Relaxed structures: ScCl

In ScCl, every Sc atom was replaced by Ga, Y or Mo. Each began in the structure of ScCl, and the atoms and the lattice relaxed within its symmetry.

ScCl (R-3m), relaxed in PBE+D3(BJ) (VASP):
{"group": "R-3m", "cell": {"a": 3.461, "c": 26.351}, "sites": [["Cl", "6c", 0, 0, 0.3907], ["Sc", "6c", 0, 0, 0.2145]]}

ScCl (R-3m), relaxed in r2SCAN+rVV10 (VASP):
{"group": "R-3m", "cell": {"a": 3.502, "c": 26.309}, "sites": [["Cl", "6c", 0, 0, 0.3909], ["Sc", "6c", 0, 0, 0.2151]]}

ScCl (R-3m), relaxed in vdW-DF-C09 (SIESTA):
{"group": "R-3m", "cell": {"a": 3.447, "c": 26.141}, "sites": [["Cl", "6c", 0, 0, 0.39], ["Sc", "6c", 0, 0, 0.2148]]}

GaCl (R-3m), relaxed in PBE+D3(BJ) (VASP):
{"group": "R-3m", "cell": {"a": 3.903, "c": 22.658}, "sites": [["Cl", "6c", 0, 0, 0.3992], ["Ga", "6c", 0, 0, 0.2069]]}

GaCl (R-3m), relaxed in vdW-DF-C09 (SIESTA):
{"group": "R-3m", "cell": {"a": 3.904, "c": 22.296}, "sites": [["Cl", "6c", 0, 0, 0.3966], ["Ga", "6c", 0, 0, 0.2079]]}

YCl (R-3m), relaxed in PBE+D3(BJ) (VASP):
{"group": "R-3m", "cell": {"a": 3.683, "c": 27.959}, "sites": [["Cl", "6c", 0, 0, 0.3867], ["Y", "6c", 0, 0, 0.2171]]}

YCl (R-3m), relaxed in vdW-DF-C09 (SIESTA):
{"group": "R-3m", "cell": {"a": 3.652, "c": 27.656}, "sites": [["Cl", "6c", 0, 0, 0.3855], ["Y", "6c", 0, 0, 0.2174]]}

MoCl (R-3m), unstable to distortion according to a learned potential, relaxed in PBE+D3(BJ) (VASP):
{"group": "R-3m", "cell": {"a": 2.975, "c": 26.632}, "sites": [["Cl", "6c", 0, 0, 0.3902], ["Mo", "6c", 0, 0, 0.2104]]}

MoCl (R-3m), unstable to distortion according to a learned potential, relaxed in r2SCAN+rVV10 (VASP):
{"group": "R-3m", "cell": {"a": 2.986, "c": 26.866}, "sites": [["Cl", "6c", 0, 0, 0.3907], ["Mo", "6c", 0, 0, 0.2108]]}

MoCl (R-3m), unstable to distortion according to a learned potential, relaxed in vdW-DF-C09 (SIESTA):
{"group": "R-3m", "cell": {"a": 2.977, "c": 26.576}, "sites": [["Cl", "6c", 0, 0, 0.3899], ["Mo", "6c", 0, 0, 0.2103]]}

YCl (R-3m), held on the lattice of ScCl, relaxed in PBE+D3(BJ) (VASP):
{"group": "R-3m", "cell": {"a": 3.461, "c": 26.352}, "sites": [["Cl", "6c", 0, 0, 0.3807], ["Y", "6c", 0, 0, 0.2183]]}

YCl (R-3m), held on the lattice of ScCl, relaxed in vdW-DF-C09 (SIESTA):
{"group": "R-3m", "cell": {"a": 3.447, "c": 26.137}, "sites": [["Cl", "6c", 0, 0, 0.3803], ["Y", "6c", 0, 0, 0.2182]]}
